Crystal record: Ti5WC3 (Cm)

The starting structure is that of Ti2C (R-3m), with 1/6 of the Ti replaced by W in one ordered arrangement.

Method
Quantum ESPRESSO relaxed the cell in PBEsol, with PseudoDojo 0.4.1 norm-conserving PBEsol pseudopotentials, cutoffs of 80 Ry for the orbitals and 320 Ry for the density, and Gaussian smearing of 0.1 eV. A copy was also relaxed with the machine-learned potential PET-MAD-S 1.6.

Computing times, on virtual CPUs of a shared server
Method | k-points | One run
PBEsol (Quantum ESPRESSO) | 11×7×11 | 9.2 min on 16 CPUs
PET-MAD-S 1.6 | n/a | under 1 s on 1 CPU
One run is the wall time to compute the 9-atom cell from scratch, at fixed geometry with those k-points, plus any analysis of its bands, orbitals and charges, which differs between methods.

The density of states is a broadened average over interpolated bands, and can be 20% or more from the value at the Fermi level itself. The formation energy's elemental references include diamond-cubic C. The k-mesh alone can make changes of about 3% in the density of states, so its trend here is hardly resolved.

Properties
Method | Formation energy (eV/atom) | Volume per atom (Å³) | Bulk modulus (GPa) | Density of states at E_F (states/eV per atom)
PBEsol | −0.642 | 12.64 | n/a | 0.61
PET-MAD-S 1.6 | −0.714 | 12.94 | 169 | n/a

It has no band gap in PBEsol, and the states at the Fermi level are mainly Ti d.

Stability
At 0 K, PET-MAD-S 1.6 finds no imaginary vibration in a supercell of 72 atoms.

Structure
The crystal is monoclinic (Cm). Its primitive cell in POSCAR format:
Ti5WC3
1.0
-3.0557 0 0
0 -1.5204 -4.7392
1.5279 -6.3345 4.7478
C Ti W
3 5 1
Direct
0.8328 0.1713 0.6657
0.1664 0.8411 0.3329
0.5007 0.4868 0.0014
0.7462 0.7628 0.4923
0.2543 0.2602 0.5087
0.0817 0.4229 0.1633
0.5865 0.9157 0.173
0.4091 0.0642 0.8183
0.9223 0.5751 0.8445